Relaxed structures: CdZnSe2

In CdZnSe2, every Zn atom was replaced by Mg, Mn or Hg. Each began in the structure of CdZnSe2, and the atoms and the lattice relaxed within its symmetry.

CdMnSe2 (P3m1), spin-polarized, relaxed in PBEsol (Quantum ESPRESSO):
{"group": "P3m1", "cell": {"a": 4.22, "c": 6.824}, "sites": [["Cd", "1c", "2/3", "1/3", 0.996], ["Mn", "1a", 0, 0, 0.505], ["Se", "1a", 0, 0, 0.1391], ["Se", "1c", "2/3", "1/3", 0.6099]]}

CdMnSe2 (P3m1), held on the lattice of CdZnSe2, spin-polarized, relaxed in PBEsol (Quantum ESPRESSO):
{"group": "P3m1", "cell": {"a": 4.126, "c": 6.838}, "sites": [["Cd", "1c", "2/3", "1/3", 0.9926], ["Mn", "1a", 0, 0, 0.5025], ["Se", "1a", 0, 0, 0.1424], ["Se", "1c", "2/3", "1/3", 0.6126]]}
